Relaxed structures: Pb2FeBiO6

In Pb2FeBiO6 at 5 GPa, every Bi atom was replaced by As or Nb. Each began in the structure of Pb2FeBiO6, and the atoms and the lattice relaxed at 5 GPa within its symmetry.

Pb2FeBiO6 (Fm-3m), at 5 GPa, spin-polarized, not the ground state, relaxed in PW91 (VASP):
{"group": "Fm-3m", "cell": {"a": 8.146}, "sites": [["Bi", "4b", 0, 0, 0.5], ["Fe", "4a", 0, 0, 0], ["O", "24e", 0, 0, 0.229], ["Pb", "8c", 0.25, 0.25, 0.25]]}

Pb2FeAsO6 (Fm-3m), at 5 GPa, spin-polarized, relaxed in PBEsol (GPAW):
{"group": "Fm-3m", "cell": {"a": 7.699}, "sites": [["As", "4b", 0, 0, 0.5], ["Fe", "4a", 0, 0, 0], ["O", "24e", 0, 0, 0.2595], ["Pb", "8c", 0.25, 0.25, 0.25]]}

Pb2FeAsO6 (Fm-3m), at 5 GPa, spin-polarized, relaxed in PW91 (VASP):
{"group": "Fm-3m", "cell": {"a": 7.783}, "sites": [["As", "4b", 0, 0, 0.5], ["Fe", "4a", 0, 0, 0], ["O", "24e", 0, 0, 0.2599], ["Pb", "8c", 0.25, 0.25, 0.25]]}

Pb2FeNbO6 (Fm-3m), at 5 GPa, spin-polarized, relaxed in PBEsol (GPAW):
{"group": "Fm-3m", "cell": {"a": 7.869}, "sites": [["Fe", "4a", 0, 0, 0], ["Nb", "4b", 0, 0, 0.5], ["O", "24e", 0, 0, 0.2505], ["Pb", "8c", 0.25, 0.25, 0.25]]}
